Relaxed structures: SnCu

In SnCu, one Sn atom in 16 was replaced by Sc, Rh or Re. All runs used one cell of 32 atoms, in which the atoms and the lattice relaxed.

Sc substituting for Sn in SnCu (P63/mmc), 1 in 16, relaxed in r2SCAN (VASP):
{"group": "P-6m2", "cell": {"a": 8.282, "c": 10.007}, "sites": [["Cu", "2h", "1/3", "2/3", 0.1249], ["Cu", "2h", "1/3", "2/3", 0.3721], ["Cu", "6n", 0.3306, 0.1653, 0.3753], ["Cu", "6n", 0.3429, 0.1714, 0.1249], ["Sc", "1a", 0, 0, 0], ["Sn", "1b", 0, 0, 0.5], ["Sn", "2i", "2/3", "1/3", 0.2582], ["Sn", "3j", 0.0021, 0.5011, 0], ["Sn", "3k", 0.001, 0.5005, 0.5], ["Sn", "6n", 0.1644, 0.3288, 0.2431]]}

Sc substituting for Sn in SnCu (P63/mmc), 1 in 16, relaxed in PBEsol (VASP):
{"group": "P-6m2", "cell": {"a": 8.238, "c": 9.952}, "sites": [["Cu", "2h", "1/3", "2/3", 0.1249], ["Cu", "2h", "1/3", "2/3", 0.3723], ["Cu", "6n", 0.331, 0.1655, 0.3752], ["Cu", "6n", 0.3421, 0.1711, 0.1248], ["Sc", "1a", 0, 0, 0], ["Sn", "1b", 0, 0, 0.5], ["Sn", "2i", "2/3", "1/3", 0.2573], ["Sn", "3j", 0.0022, 0.5011, 0], ["Sn", "3k", 0.001, 0.5005, 0.5], ["Sn", "6n", 0.1645, 0.3289, 0.2435]]}

Rh substituting for Sn in SnCu (P63/mmc), 1 in 16, relaxed in r2SCAN (VASP):
{"group": "P-6m2", "cell": {"a": 8.219, "c": 10.015}, "sites": [["Cu", "2h", "1/3", "2/3", 0.1259], ["Cu", "2h", "1/3", "2/3", 0.3739], ["Cu", "6n", 0.3275, 0.1637, 0.1218], ["Cu", "6n", 0.3345, 0.1672, 0.3743], ["Rh", "1a", 0, 0, 0], ["Sn", "1b", 0, 0, 0.5], ["Sn", "2i", "2/3", "1/3", 0.2452], ["Sn", "3j", 0.5, 0, 0], ["Sn", "3k", 0.5008, 0.0015, 0.5], ["Sn", "6n", 0.1626, 0.3252, 0.2416]]}

Rh substituting for Sn in SnCu (P63/mmc), 1 in 16, relaxed in PBEsol (VASP):
{"group": "P-6m2", "cell": {"a": 8.174, "c": 9.948}, "sites": [["Cu", "2h", "1/3", "2/3", 0.1258], ["Cu", "2h", "1/3", "2/3", 0.374], ["Cu", "6n", 0.327, 0.1635, 0.1219], ["Cu", "6n", 0.3345, 0.1673, 0.3743], ["Rh", "1a", 0, 0, 0], ["Sn", "1b", 0, 0, 0.5], ["Sn", "2i", "2/3", "1/3", 0.2447], ["Sn", "3j", 0.5001, 0.0001, 0], ["Sn", "3k", 0.5006, 0.0013, 0.5], ["Sn", "6n", 0.1627, 0.3254, 0.2419]]}

Re substituting for Sn in SnCu (P63/mmc), 1 in 16, relaxed in r2SCAN (VASP):
{"group": "P-6m2", "cell": {"a": 8.235, "c": 9.972}, "sites": [["Cu", "2h", "1/3", "2/3", 0.1271], ["Cu", "2h", "1/3", "2/3", 0.375], ["Cu", "6n", 0.3235, 0.1617, 0.1207], ["Cu", "6n", 0.3362, 0.1681, 0.3735], ["Re", "1a", 0, 0, 0], ["Sn", "1b", 0, 0, 0.5], ["Sn", "2i", "2/3", "1/3", 0.2405], ["Sn", "3j", 0.0025, 0.5013, 0], ["Sn", "3k", 0.5018, 0.0037, 0.5], ["Sn", "6n", 0.1618, 0.3236, 0.2418]]}

Re substituting for Sn in SnCu (P63/mmc), 1 in 16, relaxed in PBEsol (VASP):
{"group": "P-6m2", "cell": {"a": 8.191, "c": 9.911}, "sites": [["Cu", "2h", "1/3", "2/3", 0.1269], ["Cu", "2h", "1/3", "2/3", 0.3748], ["Cu", "6n", 0.3238, 0.1619, 0.1209], ["Cu", "6n", 0.3359, 0.168, 0.3735], ["Re", "1a", 0, 0, 0], ["Sn", "1b", 0, 0, 0.5], ["Sn", "2i", "2/3", "1/3", 0.241], ["Sn", "3j", 0.0023, 0.5011, 0], ["Sn", "3k", 0.5016, 0.0031, 0.5], ["Sn", "6n", 0.162, 0.324, 0.242]]}
